Relaxed structures: Rh3CuAl2

In Rh3CuAl2, a fraction x of the Cu atoms was replaced by Ni. Every composition used one cell of 12 atoms with 2 of these sites, and the atoms and the lattice relaxed.

Rh6CuNiAl4 (I4/mmm), spin-polarized, relaxed in HSE06:
{"group": "I4/mmm", "cell": {"a": 4.191, "c": 17.759}, "sites": [["Al", "4e", 0, 0, 0.163], ["Al", "4e", 0, 0, 0.3354], ["Cu", "2a", 0, 0, 0], ["Ni", "2b", 0, 0, 0.5], ["Rh", "4d", 0, 0.5, 0.25], ["Rh", "8g", 0, 0.5, 0.0864]]}

Rh3NiAl2 (P4/mmm), spin-polarized, relaxed in HSE06:
{"group": "P4/mmm", "cell": {"a": 2.954, "c": 8.892}, "sites": [["Al", "2h", 0.5, 0.5, 0.1712], ["Ni", "1d", 0.5, 0.5, 0.5], ["Rh", "1a", 0, 0, 0], ["Rh", "2g", 0, 0, 0.3316]]}
